Crystal record: In2AlBZrO6 (R3m)

In2AlBZrO6 was built from K2B2ZrO6 (R-3m) by replacing 50% of the B by Al in an ordered pattern, then replacing K by Ag, then replacing Ag by In.

Method
The geometry is from PBE (ABINIT, 40 Ha cutoff) under symmetry constraints. Single-point runs followed with G0W0@PBE (VASP). Values from the machine-learned potential MACE-MPA-0 follow a separate relaxation.

Computing times, on virtual CPUs of a shared server
Method | k-points | One run
PBE (ABINIT) | 5×5×5 | 3.6 min on 16 CPUs
r2SCAN (VASP) | 5×5×5 | not given
HSE06@PBE (GPAW) | 3×3×3 | not given
G0W0@PBE (VASP) | 2×2×2 | not given
MACE-MPA-0 | n/a | under 1 s on 1 CPU
One run is the wall time to compute the 11-atom cell from scratch, at fixed geometry with those k-points, plus any analysis of its bands, orbitals and charges, which differs between methods.

A machine-learned potential finds that this structure, once disturbed, distorts and gains at least 83 meV per atom. The G0W0@PBE gap is rough, as its k-mesh is coarse.

Structure
data_In2AlBZrO6
_symmetry_space_group_name_H-M 'R3m'
_symmetry_Int_Tables_number 160
_cell_length_a 5.644
_cell_length_b 5.644
_cell_length_c 18.277
_cell_angle_alpha 90
_cell_angle_beta 90
_cell_angle_gamma 120
loop_
_atom_site_label
_atom_site_fract_x
_atom_site_fract_y
_atom_site_fract_z
Al1 0 0 0.6032
B1 0 0 0.3934
O1 0.5064 0.0128 0.2616
O2 0.1909 0.3817 0.0602
In1 0 0 0.8119
In2 0 0 0.2194
Zr1 0 0 0.0068

Stability
At 0 K, MACE-MPA-0 finds it unstable, with imaginary vibration at the zone centre (down to 67i cm⁻¹).

Properties
Property | Method and value
Band gap (eV) | PBE gives 2.48, G0W0@PBE gives 3.50
Formation energy (eV/atom) | PBE gives −2.133, MACE-MPA-0 gives −2.266
Volume per atom (Å³) | PBE gives 15.28, MACE-MPA-0 gives 15.77

In PBE the gap is direct; the valence edge is mainly O p and In s; the conduction edge is mainly In p. PBEsol in the program VASP disagrees on the volume per atom, giving 13.09 Å³.